Sc3BiSbTe (P2/m)

This crystal was derived from Y3Sb2Te (P-3m1) by replacing Y by Sc, then making a 1 + 1 superlattice of Sb and Bi (11-20) planes ({110} on the underlying cubic axes).

Structure relaxed by r2SCAN in our DFT code. Relaxed separately: the hybrid HSE06 (our DFT code), PBEsol (our DFT code) and the machine-learned potential PET-OMAD-S.

Computing times, on virtual CPUs of a shared AMD EPYC server
Method | k-points | One run
r2SCAN (our DFT code) | 8×5×3 | 2.2 min on 1 CPU
r2SCAN (VASP) | 8×5×3 | not given
PBEsol (our DFT code) | 8×5×3 | 73 s on 1 CPU
r2SCAN+SOC (our DFT code) | 8×5×3 | 93 s on 4 CPUs
HSE06 (our DFT code) | 8×5×3 | 55 s on 8 CPUs
HSE12 (our DFT code) | 8×5×3 | 65 s on 8 CPUs
PET-OMAD-S | n/a | under 1 s on 1 CPU
One run is the wall time to compute the 12-atom cell from scratch, at fixed geometry with those k-points, plus any analysis of its bands, orbitals and charges, which differs between methods.

HSE06 tends to make a metal's bands too wide and its moments too large, so a GGA is often nearer to measurement. The density of states is a broadened average over interpolated bands, and can be 20% or more from the value at the Fermi level itself.

The crystal is monoclinic (P2/m). Its primitive cell in POSCAR format:
Sc3BiSbTe
1.0
0 0 -4.1921
0.0014 -7.2604 0
-10.2773 0.0019 0
Sc Bi Sb Te
6 2 2 2
Direct
0 0 0
0.5 0.5 0
0 0.3276 0.3254
0.5 0.8392 0.3281
0 0.6724 0.6746
0.5 0.1608 0.6719
0 0.3335 0.8321
0 0.6665 0.1679
0.5 0.8332 0.8347
0.5 0.1668 0.1653
0 0 0.5
0.5 0.5 0.5

Formation energy (eV/atom): r2SCAN gives −1.117, HSE06 gives −1.107, PBEsol gives −0.982, PET-OMAD-S gives −1.002
Volume per atom (Å³): r2SCAN gives 26.07, HSE06 gives 25.77, PBEsol gives 25.03, PET-OMAD-S gives 24.98
Bulk modulus (GPa): PET-OMAD-S gives 71
Density of states within 0.4 eV of E_F (states/eV per atom): r2SCAN gives 0.45, HSE06 gives 0.34, PBEsol gives 0.44

It has no band gap in r2SCAN, and the states at the Fermi level are mainly Sc d. It has none in HSE06 or HSE12 either.

At 0 K, PET-OMAD-S finds no imaginary vibration in a supercell of 24 atoms.